Relaxed structures: Ge2Ga2O5

In Ge2Ga2O5, every O atom was replaced by S, Se or Te. Each began in the structure of Ge2Ga2O5, and the atoms and the lattice relaxed within its symmetry.

Ge2Ga2O5 (P-3m1), unstable to distortion according to a learned potential, relaxed in rVV10:
{"group": "P-3m1", "cell": {"a": 3.145, "c": 12.821}, "sites": [["Ga", "2c", 0, 0, 0.3436], ["Ge", "2d", "1/3", "2/3", 0.8832], ["O", "1a", 0, 0, 0], ["O", "2d", "1/3", "2/3", 0.2347], ["O", "2d", "1/3", "2/3", 0.6024]]}

Ge2Ga2S5 (P-3m1), unstable to distortion according to a learned potential, relaxed in rVV10:
{"group": "P-3m1", "cell": {"a": 3.718, "c": 15.139}, "sites": [["Ga", "2c", 0, 0, 0.3293], ["Ge", "2d", "1/3", "2/3", 0.891], ["S", "1a", 0, 0, 0], ["S", "2d", "1/3", "2/3", 0.2144], ["S", "2d", "1/3", "2/3", 0.598]]}

Ge2Ga2Se5 (P-3m1), unstable to distortion according to a learned potential, relaxed in rVV10:
{"group": "P-3m1", "cell": {"a": 3.902, "c": 15.848}, "sites": [["Ga", "2c", 0, 0, 0.3295], ["Ge", "2d", "1/3", "2/3", 0.8912], ["Se", "1a", 0, 0, 0], ["Se", "2d", "1/3", "2/3", 0.2128], ["Se", "2d", "1/3", "2/3", 0.5935]]}
